Relaxed structures: ScCuO2

In ScCuO2, one Cu atom in 7 was replaced by Al or Fe. All runs used one cell of 28 atoms, in which the atoms and the lattice relaxed.

Al substituting for Cu in ScCuO2 (R-3m), 1 in 7, relaxed in r2SCAN:
28
Lattice="-1.6006 4.6667 -5.6278 -4.872 0.909 5.6277 3.2576 3.7418 5.6188" pbc="T T T"
O -1.448 4.743 -4
O -1.651 2.857 -1.861
O -3.181 5.543 -1.864
O 0.001 5.563 -1.846
Cu -1.688 2.75 -0.039
Cu -3.144 5.539 -0.04
Cu 0.11 6.001 0
Al 1.21 8.155 0.001
O -1.64 2.76 1.78
O -0.003 5.504 1.835
O -3.209 5.576 1.782
Sc -0.034 7.443 2.68
Sc -3.237 1.845 2.821
Sc 0.022 1.875 2.808
Sc -4.841 4.643 2.82
Sc -1.603 4.626 2.823
Sc 1.595 4.69 2.829
Sc -3.236 7.415 2.811
O -3.239 3.72 3.833
O -0.027 3.697 3.806
O -1.593 6.521 3.802
Cu -3.2 3.779 5.647
Cu -1.673 6.535 5.623
Cu 0.4 3.588 5.655
O -1.626 6.499 7.444
O -3.206 3.75 7.464
O -0.117 3.757 7.485
O -1.546 4.718 9.608

Al substituting for Cu in ScCuO2 (R-3m), 1 in 7, relaxed in PBEsol:
28
Lattice="-1.5905 4.6429 -5.6026 -4.8501 0.9036 5.6045 3.2407 3.7231 5.593" pbc="T T T"
O -1.446 4.716 -3.955
O -1.643 2.836 -1.848
O -3.172 5.515 -1.849
O 0.01 5.541 -1.828
Cu -1.67 2.7 -0.036
Cu -3.137 5.511 -0.034
Cu 0.124 5.962 0.004
Al 1.218 8.125 -0.002
O -1.624 2.744 1.774
O -3.199 5.543 1.778
O -0.005 5.478 1.822
Sc -0.028 7.408 2.665
Sc -3.22 1.836 2.796
Sc 0.021 1.865 2.812
Sc -4.819 4.618 2.821
Sc -1.596 4.605 2.811
Sc 1.59 4.665 2.81
Sc -3.22 7.379 2.796
O -3.22 3.695 3.816
O -0.021 3.684 3.793
O -1.584 6.491 3.781
Cu 0.389 3.584 5.627
Cu -3.192 3.755 5.621
Cu -1.688 6.523 5.594
O -3.199 3.725 7.428
O -0.113 3.735 7.441
O -1.622 6.473 7.407
O -1.543 4.692 9.54

Al substituting for Cu in ScCuO2 (R-3m), 1 in 7, relaxed in r2SCAN+rVV10:
28
Lattice="-1.5946 4.6499 -5.6232 -4.8523 0.9047 5.6219 3.245 3.7266 5.613" pbc="T T T"
O -1.444 4.724 -3.996
O -1.645 2.848 -1.858
O -3.169 5.522 -1.862
O 0 5.542 -1.843
Cu -1.682 2.743 -0.04
Cu -3.126 5.519 -0.04
Cu 0.106 5.966 -0.001
Al 1.204 8.123 -0.001
O -1.633 2.75 1.776
O -0.002 5.48 1.829
O -3.197 5.555 1.779
Sc -0.03 7.416 2.67
Sc -3.222 1.838 2.819
Sc 0.022 1.868 2.804
Sc -4.821 4.625 2.816
Sc -1.597 4.61 2.82
Sc 1.591 4.671 2.829
Sc -3.223 7.388 2.811
O -3.226 3.705 3.831
O -0.026 3.683 3.805
O -1.582 6.498 3.798
Cu 0.383 3.577 5.648
Cu -3.184 3.767 5.641
Cu -1.663 6.507 5.616
O -1.619 6.472 7.434
O -3.192 3.734 7.455
O -0.117 3.742 7.474
O -1.541 4.698 9.597

Fe substituting for Cu in ScCuO2 (R-3m), 1 in 7, spin-polarized, relaxed in r2SCAN:
{"group": "R-3", "cell": {"a": 8.511, "c": 17.055}, "sites": [["Cu", "18f", 0.0575, 0.8045, 0.6666], ["Fe", "3a", 0, 0, 0], ["O", "6c", 0, 0, 0.1074], ["O", "18f", 0.048, 0.8089, 0.7736], ["O", "18f", 0.0489, 0.8102, 0.5595], ["Sc", "3b", 0, 0, 0.5], ["Sc", "18f", 0.0476, 0.8084, 0.1684]]}

Fe substituting for Cu in ScCuO2 (R-3m), 1 in 7, spin-polarized, relaxed in PBEsol:
{"group": "R-3", "cell": {"a": 8.473, "c": 16.933}, "sites": [["Cu", "18f", 0.0638, 0.2629, 0.6666], ["Fe", "3a", 0, 0, 0], ["O", "6c", 0, 0, 0.1071], ["O", "18f", 0.0481, 0.2393, 0.7736], ["O", "18f", 0.0492, 0.2389, 0.5595], ["Sc", "3b", 0, 0, 0.5], ["Sc", "18f", 0.0476, 0.2395, 0.1687]]}

Fe substituting for Cu in ScCuO2 (R-3m), 1 in 7, spin-polarized, relaxed in r2SCAN+rVV10:
{"group": "R-3", "cell": {"a": 8.479, "c": 17.036}, "sites": [["Cu", "18f", 0.0577, 0.8045, 0.6666], ["Fe", "3a", 0, 0, 0], ["O", "6c", 0, 0, 0.1074], ["O", "18f", 0.048, 0.8089, 0.7735], ["O", "18f", 0.0489, 0.8103, 0.5596], ["Sc", "3b", 0, 0, 0.5], ["Sc", "18f", 0.0477, 0.8084, 0.1685]]}
